Relaxed structures: In3GaN4

Biaxial strain was applied to In3GaN4 in the (001) plane. Positive strain is tensile. The atoms and the rest of the lattice relaxed, so that the only stress is the imposed one.

In3GaN4 (I-42m), +1% biaxial strain in the (001) plane, relaxed in r2SCAN (VASP):
{"group": "I-42m", "cell": {"a": 4.932, "c": 9.592}, "sites": [["Ga", "2b", 0, 0, 0.5], ["In", "2a", 0, 0, 0], ["In", "4d", 0, 0.5, 0.25], ["N", "8i", 0.2322, 0.2322, 0.6174]]}

In3GaN4 (I-42m), +1% biaxial strain in the (001) plane, relaxed in PBEsol (Quantum ESPRESSO):
{"group": "I-42m", "cell": {"a": 4.92, "c": 9.574}, "sites": [["Ga", "2b", 0, 0, 0.5], ["In", "2a", 0, 0, 0], ["In", "4d", 0, 0.5, 0.25], ["N", "8i", 0.2322, 0.2322, 0.6173]]}

In3GaN4 (I-42m), +2% biaxial strain in the (001) plane, relaxed in r2SCAN (VASP):
{"group": "I-42m", "cell": {"a": 4.981, "c": 9.46}, "sites": [["Ga", "2b", 0, 0, 0.5], ["In", "2a", 0, 0, 0], ["In", "4d", 0, 0.5, 0.25], ["N", "8i", 0.2322, 0.2322, 0.6173]]}

In3GaN4 (I-42m), +2% biaxial strain in the (001) plane, relaxed in PBEsol (Quantum ESPRESSO):
{"group": "I-42m", "cell": {"a": 4.969, "c": 9.441}, "sites": [["Ga", "2b", 0, 0, 0.5], ["In", "2a", 0, 0, 0], ["In", "4d", 0, 0.5, 0.25], ["N", "8i", 0.2323, 0.2323, 0.6172]]}

In3GaN4 (I-42m), +3% biaxial strain in the (001) plane, relaxed in r2SCAN (VASP):
{"group": "I-42m", "cell": {"a": 5.03, "c": 9.323}, "sites": [["Ga", "2b", 0, 0, 0.5], ["In", "2a", 0, 0, 0], ["In", "4d", 0, 0.5, 0.25], ["N", "8i", 0.2323, 0.2323, 0.6172]]}

In3GaN4 (I-42m), +3% biaxial strain in the (001) plane, relaxed in PBEsol (Quantum ESPRESSO):
{"group": "I-42m", "cell": {"a": 5.017, "c": 9.305}, "sites": [["Ga", "2b", 0, 0, 0.5], ["In", "2a", 0, 0, 0], ["In", "4d", 0, 0.5, 0.25], ["N", "8i", 0.2324, 0.2324, 0.6172]]}

In3GaN4 (I-42m), +3% biaxial strain in the (001) plane, other dimensions held, relaxed in r2SCAN (VASP):
{"group": "I-42m", "cell": {"a": 5.03, "c": 9.72}, "sites": [["Ga", "2b", 0, 0, 0.5], ["In", "2a", 0, 0, 0], ["In", "4d", 0, 0.5, 0.25], ["N", "8i", 0.2323, 0.2323, 0.6175]]}

In3GaN4 (I-42m), +3% biaxial strain in the (001) plane, other dimensions held, relaxed in PBEsol (Quantum ESPRESSO):
{"group": "I-42m", "cell": {"a": 5.017, "c": 9.702}, "sites": [["Ga", "2b", 0, 0, 0.5], ["In", "2a", 0, 0, 0], ["In", "4d", 0, 0.5, 0.25], ["N", "8i", 0.2323, 0.2323, 0.6175]]}
